Relaxed structures: Zn2SiO4

In Zn2SiO4, one Zn atom in 8 (site 2 of 3) was replaced by Cu or Ag. All runs used one cell of 28 atoms, in which the atoms and the lattice relaxed.

Zn2SiO4 (Imma), relaxed in r2SCAN0:
{"group": "Imma", "cell": {"a": 5.705, "b": 11.437, "c": 8.333}, "sites": [["O", "4e", 0, 0.25, 0.2852], ["O", "4e", 0, 0.25, 0.7849], ["O", "8h", 0, 0.012, 0.2571], ["O", "16j", 0.2365, 0.1229, 0.4915], ["Si", "8h", 0, 0.1208, 0.3828], ["Zn", "4a", 0, 0, 0], ["Zn", "4e", 0, 0.25, 0.0303], ["Zn", "8g", 0.25, 0.126, 0.75]]}

Cu substituting for Zn (site 2 of 3) in Zn2SiO4 (Imma), 1 in 8, spin-polarized, relaxed in HSE06:
{"group": "Imm2", "cell": {"a": 5.789, "b": 11.53, "c": 8.3}, "sites": [["Cu", "2b", 0, 0.5, 0.9687], ["O", "2a", 0, 0, 0.2866], ["O", "2a", 0, 0, 0.7858], ["O", "2b", 0, 0.5, 0.202], ["O", "2b", 0, 0.5, 0.7207], ["O", "4d", 0, 0.2379, 0.2558], ["O", "4d", 0, 0.2626, 0.7445], ["O", "8e", 0.2336, 0.129, 0.493], ["O", "8e", 0.234, 0.3743, 0.5085], ["Si", "4d", 0, 0.1298, 0.3837], ["Si", "4d", 0, 0.3712, 0.6184], ["Zn", "2a", 0, 0, 0.0318], ["Zn", "4d", 0, 0.2505, 0.9998], ["Zn", "8e", 0.2488, 0.1242, 0.7485]]}

Cu substituting for Zn (site 2 of 3) in Zn2SiO4 (Imma), 1 in 8, spin-polarized, relaxed in PBEsol:
{"group": "Imm2", "cell": {"a": 5.788, "b": 11.516, "c": 8.281}, "sites": [["Cu", "2a", 0, 0, 0.0321], ["O", "2a", 0, 0, 0.2788], ["O", "2a", 0, 0, 0.7972], ["O", "2b", 0, 0.5, 0.2141], ["O", "2b", 0, 0.5, 0.7155], ["O", "4d", 0, 0.2385, 0.2545], ["O", "4d", 0, 0.261, 0.7453], ["O", "8e", 0.2347, 0.3713, 0.5056], ["O", "8e", 0.2355, 0.1259, 0.4928], ["Si", "4d", 0, 0.1291, 0.3818], ["Si", "4d", 0, 0.37, 0.6163], ["Zn", "2b", 0, 0.5, 0.9683], ["Zn", "4d", 0, 0.2486, 0.0004], ["Zn", "8e", 0.2485, 0.3756, 0.251]]}

Cu substituting for Zn (site 2 of 3) in Zn2SiO4 (Imma), 1 in 8, spin-polarized, relaxed in r2SCAN:
{"group": "Imm2", "cell": {"a": 5.787, "b": 11.518, "c": 8.273}, "sites": [["Cu", "2b", 0, 0.5, 0.9688], ["O", "2a", 0, 0, 0.2855], ["O", "2a", 0, 0, 0.7849], ["O", "2b", 0, 0.5, 0.2032], ["O", "2b", 0, 0.5, 0.721], ["O", "4d", 0, 0.2382, 0.2552], ["O", "4d", 0, 0.2624, 0.745], ["O", "8e", 0.2337, 0.129, 0.4936], ["O", "8e", 0.2344, 0.3743, 0.508], ["Si", "4d", 0, 0.1298, 0.3836], ["Si", "4d", 0, 0.3712, 0.6184], ["Zn", "2a", 0, 0, 0.0313], ["Zn", "4d", 0, 0.251, 0.9997], ["Zn", "8e", 0.2485, 0.1245, 0.7488]]}

Cu substituting for Zn (site 2 of 3) in Zn2SiO4 (Imma), 1 in 8, spin-polarized, relaxed in r2SCAN+rVV10:
{"group": "Imm2", "cell": {"a": 5.774, "b": 11.492, "c": 8.245}, "sites": [["Cu", "2b", 0, 0.5, 0.969], ["O", "2a", 0, 0, 0.2847], ["O", "2a", 0, 0, 0.7843], ["O", "2b", 0, 0.5, 0.204], ["O", "2b", 0, 0.5, 0.7217], ["O", "4d", 0, 0.2385, 0.2549], ["O", "4d", 0, 0.262, 0.7453], ["O", "8e", 0.234, 0.1289, 0.4937], ["O", "8e", 0.2347, 0.3744, 0.5078], ["Si", "4d", 0, 0.1298, 0.3834], ["Si", "4d", 0, 0.3712, 0.6185], ["Zn", "2a", 0, 0, 0.0312], ["Zn", "4d", 0, 0.2509, 0.9997], ["Zn", "8e", 0.2486, 0.1244, 0.7489]]}

Cu substituting for Zn (site 2 of 3) in Zn2SiO4 (Imma), 1 in 8, spin-polarized, relaxed in r2SCAN0:
{"group": "Imm2", "cell": {"a": 5.748, "b": 11.455, "c": 8.229}, "sites": [["Cu", "2b", 0, 0.5, 0.9693], ["O", "2a", 0, 0, 0.2855], ["O", "2a", 0, 0, 0.7844], ["O", "2b", 0, 0.5, 0.204], ["O", "2b", 0, 0.5, 0.7215], ["O", "4d", 0, 0.2383, 0.2554], ["O", "4d", 0, 0.2621, 0.7448], ["O", "8e", 0.234, 0.1289, 0.4927], ["O", "8e", 0.2344, 0.3743, 0.5086], ["Si", "4d", 0, 0.1298, 0.3832], ["Si", "4d", 0, 0.3712, 0.6188], ["Zn", "2a", 0, 0, 0.0311], ["Zn", "4d", 0, 0.2504, 0.9999], ["Zn", "8e", 0.249, 0.124, 0.7487]]}

Ag substituting for Zn (site 2 of 3) in Zn2SiO4 (Imma), 1 in 8, spin-polarized, relaxed in HSE06:
{"group": "Imm2", "cell": {"a": 5.854, "b": 11.614, "c": 8.358}, "sites": [["Ag", "2b", 0, 0.5, 0.9616], ["O", "2a", 0, 0, 0.2951], ["O", "2a", 0, 0, 0.7857], ["O", "2b", 0, 0.5, 0.2128], ["O", "2b", 0, 0.5, 0.7027], ["O", "4d", 0, 0.2361, 0.2548], ["O", "4d", 0, 0.2676, 0.7445], ["O", "8e", 0.225, 0.1368, 0.5004], ["O", "8e", 0.235, 0.3739, 0.5039], ["Si", "4d", 0, 0.1318, 0.3869], ["Si", "4d", 0, 0.3705, 0.611], ["Zn", "2a", 0, 0, 0.0307], ["Zn", "4d", 0, 0.25, 0.0008], ["Zn", "8e", 0.2454, 0.1261, 0.7495]]}

Ag substituting for Zn (site 2 of 3) in Zn2SiO4 (Imma), 1 in 8, spin-polarized, relaxed in PBEsol:
{"group": "Imm2", "cell": {"a": 5.852, "b": 11.594, "c": 8.34}, "sites": [["Ag", "2b", 0, 0.5, 0.9606], ["O", "2a", 0, 0, 0.2922], ["O", "2a", 0, 0, 0.7861], ["O", "2b", 0, 0.5, 0.2139], ["O", "2b", 0, 0.5, 0.7037], ["O", "4d", 0, 0.2375, 0.2533], ["O", "4d", 0, 0.2663, 0.7458], ["O", "8e", 0.2256, 0.137, 0.5014], ["O", "8e", 0.2367, 0.3739, 0.5033], ["Si", "4d", 0, 0.1323, 0.3862], ["Si", "4d", 0, 0.3697, 0.611], ["Zn", "2a", 0, 0, 0.0312], ["Zn", "4d", 0, 0.2505, 0.0003], ["Zn", "8e", 0.2457, 0.1257, 0.7501]]}

Ag substituting for Zn (site 2 of 3) in Zn2SiO4 (Imma), 1 in 8, spin-polarized, relaxed in r2SCAN:
{"group": "Imm2", "cell": {"a": 5.848, "b": 11.601, "c": 8.342}, "sites": [["Ag", "2b", 0, 0.5, 0.9613], ["O", "2a", 0, 0, 0.2939], ["O", "2a", 0, 0, 0.7849], ["O", "2b", 0, 0.5, 0.2157], ["O", "2b", 0, 0.5, 0.7022], ["O", "4d", 0, 0.2365, 0.2541], ["O", "4d", 0, 0.2675, 0.745], ["O", "8e", 0.2248, 0.1371, 0.5009], ["O", "8e", 0.2358, 0.3738, 0.5036], ["Si", "4d", 0, 0.1319, 0.3865], ["Si", "4d", 0, 0.3703, 0.6108], ["Zn", "2a", 0, 0, 0.0305], ["Zn", "4d", 0, 0.2503, 0.0005], ["Zn", "8e", 0.2455, 0.126, 0.7499]]}

Ag substituting for Zn (site 2 of 3) in Zn2SiO4 (Imma), 1 in 8, spin-polarized, relaxed in r2SCAN+rVV10:
{"group": "Imm2", "cell": {"a": 5.834, "b": 11.57, "c": 8.315}, "sites": [["Ag", "2b", 0, 0.5, 0.9617], ["O", "2a", 0, 0, 0.2928], ["O", "2a", 0, 0, 0.7845], ["O", "2b", 0, 0.5, 0.2164], ["O", "2b", 0, 0.5, 0.7028], ["O", "4d", 0, 0.2369, 0.2536], ["O", "4d", 0, 0.2672, 0.7455], ["O", "8e", 0.225, 0.1371, 0.5009], ["O", "8e", 0.2361, 0.3738, 0.5036], ["Si", "4d", 0, 0.132, 0.3861], ["Si", "4d", 0, 0.3702, 0.611], ["Zn", "2a", 0, 0, 0.0308], ["Zn", "4d", 0, 0.2503, 0.0004], ["Zn", "8e", 0.2455, 0.1259, 0.75]]}

Ag substituting for Zn (site 2 of 3) in Zn2SiO4 (Imma), 1 in 8, spin-polarized, relaxed in r2SCAN0:
{"group": "Imm2", "cell": {"a": 5.811, "b": 11.535, "c": 8.29}, "sites": [["Ag", "2a", 0, 0, 0.0374], ["O", "2a", 0, 0, 0.2967], ["O", "2a", 0, 0, 0.7856], ["O", "2b", 0, 0.5, 0.2156], ["O", "2b", 0, 0.5, 0.706], ["O", "4d", 0, 0.2327, 0.255], ["O", "4d", 0, 0.2633, 0.7457], ["O", "8e", 0.2252, 0.3631, 0.4998], ["O", "8e", 0.2355, 0.1261, 0.4959], ["Si", "4d", 0, 0.1295, 0.3887], ["Si", "4d", 0, 0.368, 0.6136], ["Zn", "2b", 0, 0.5, 0.9696], ["Zn", "4d", 0, 0.2502, 0.9993], ["Zn", "8e", 0.2455, 0.374, 0.2504]]}
